Tetragonal Au5Ag4Zn from first principles

The starting structure is a calculated one from the Alexandria database (agm003643287).

We optimised the atoms and lattice with plane-wave r2SCAN in our DFT code, keeping the symmetry. For comparison we relaxed it with PBEsol (our DFT code) and the machine-learned potential SevenNet-0.

Computing times, on virtual CPUs of a shared AMD EPYC server
Method | k-points | One run
r2SCAN (our DFT code) | 11×11×2 | 77 s on 1 CPU
r2SCAN (VASP) | 11×11×2 | not given
PBEsol (our DFT code) | 11×11×2 | 43 s on 1 CPU
r2SCAN+SOC (our DFT code) | 11×11×2 | 99 s on 2 CPUs
HSE06 (our DFT code) | 10×10×2 | 34 s on 8 CPUs
SevenNet-0 | n/a | under 1 s on 1 CPU
One run is the wall time to compute the 10-atom cell from scratch, at fixed geometry with those k-points, plus any analysis of its bands, orbitals and charges, which differs between methods.

The density of states is a broadened average over interpolated bands, and can be 20% or more from the value at the Fermi level itself.

The crystal is tetragonal (P4/mmm). Its primitive cell in JSON:
{"lattice_angstrom": [[2.8923, 0.0, 0.0], [0.0, 2.8923, 0.0], [0.0, 0.0, 20.3416]], "species": ["Zn", "Ag", "Ag", "Ag", "Ag", "Au", "Au", "Au", "Au", "Au"], "fractional": [[0.0, 0.0, 0.5], [0.0, 0.0, 0.1024], [0.0, 0.0, 0.8976], [0.0, 0.0, 0.3071], [0.0, 0.0, 0.6929], [0.5, 0.5, 0.0], [0.5, 0.5, 0.2048], [0.5, 0.5, 0.7952], [0.5, 0.5, 0.4115], [0.5, 0.5, 0.5885]]}

Formation energy (eV/atom): r2SCAN gives −0.113, PBEsol gives −0.100, SevenNet-0 gives −0.101
Volume per atom (Å³): r2SCAN gives 17.02, PBEsol gives 16.48, SevenNet-0 gives 17.71
Bulk modulus (GPa): PBEsol gives 146, SevenNet-0 gives 106
Density of states at E_F (states/eV per atom): r2SCAN gives 0.24, PBEsol gives 0.25
Shear modulus (GPa): PBEsol gives 31, SevenNet-0 gives 10
Debye temperature from elasticity (K): PBEsol gives 191, SevenNet-0 gives 109
Highest phonon at Γ (cm⁻¹): PBEsol gives 180, SevenNet-0 gives 146

It has no band gap in r2SCAN. It has none in HSE06 either.

At 0 K, PBEsol finds no imaginary vibration at the zone centre.